Relaxed structures: CsCl

Films of CsCl with (001) faces were cut to different thicknesses. Each has the bulk's composition, and bare surfaces. The in-plane lattice was held at the bulk's, and all atoms relaxed.

CsCl (Fm-3m), relaxed in PBE (GPAW):
{"group": "Fm-3m", "cell": {"a": 7.061}, "sites": [["Cl", "4b", 0, 0, 0.5], ["Cs", "4a", 0, 0, 0]]}

The (001) surface of CsCl (Fm-3m), 3.5 Å film, relaxed in PBE (GPAW):
2
Lattice="4.9928 0 0 0 4.9928 0 0 0 13" pbc="T T F"
Cl 0 0 6.5
Cs 2.496 2.496 6.5

The (001) surface of CsCl (Fm-3m), 3.5 Å film, relaxed in r2SCAN (VASP):
2
Lattice="4.9535 0 0 0 4.9535 0 0 0 13" pbc="T T F"
Cl 0 0 6.5
Cs 2.477 2.477 6.5

The (001) surface of CsCl (Fm-3m), 7.1 Å film, relaxed in PBE (GPAW):
4
Lattice="4.9928 0 0 0 4.9928 0 0 0 16.5378" pbc="T T F"
Cs 2.496 2.496 6.524
Cl 0 0 6.561
Cs 0 0 10.013
Cl 2.496 2.496 9.976

The (001) surface of CsCl (Fm-3m), 7.1 Å film, relaxed in r2SCAN (VASP):
4
Lattice="4.9535 0 0 0 4.9535 0 0 0 16.5378" pbc="T T F"
Cs 2.477 2.477 6.528
Cl 0 0 6.586
Cs 0 0 10.01
Cl 2.477 2.477 9.952

The (001) surface of CsCl (Fm-3m), 10.6 Å film, relaxed in PBE (GPAW):
6
Lattice="4.9928 0 0 0 4.9928 0 0 0 20.0757" pbc="T T F"
Cl 0 0 6.532
Cs 2.496 2.496 6.528
Cs 0 0 10.038
Cl 2.496 2.496 10.038
Cl 0 0 13.543
Cs 2.496 2.496 13.547

The (001) surface of CsCl (Fm-3m), 10.6 Å film, relaxed in r2SCAN (VASP):
6
Lattice="4.9535 0 0 0 4.9535 0 0 0 20.0757" pbc="T T F"
Cl 0 0 6.57
Cs 2.477 2.477 6.56
Cs 0 0 10.038
Cl 2.477 2.477 10.038
Cl 0 0 13.506
Cs 2.477 2.477 13.516

The (001) surface of CsCl (Fm-3m), 14.2 Å film, relaxed in PBE (GPAW):
8
Lattice="4.9928 0 0 0 4.9928 0 0 0 23.6135" pbc="T T F"
Cl 0 0 6.537
Cs 2.496 2.496 6.521
Cs 0 0 10.037
Cl 2.496 2.496 10.015
Cl 0 0 13.599
Cs 2.496 2.496 13.576
Cs 0 0 17.093
Cl 2.496 2.496 17.077

The (001) surface of CsCl (Fm-3m), 14.2 Å film, relaxed in r2SCAN (VASP):
8
Lattice="4.9535 0 0 0 4.9535 0 0 0 23.6135" pbc="T T F"
Cl 0 0 6.592
Cs 2.477 2.477 6.565
Cl 2.477 2.477 10.03
Cs 0 0 10.061
Cl 0 0 13.583
Cs 2.477 2.477 13.553
Cs 0 0 17.049
Cl 2.477 2.477 17.021
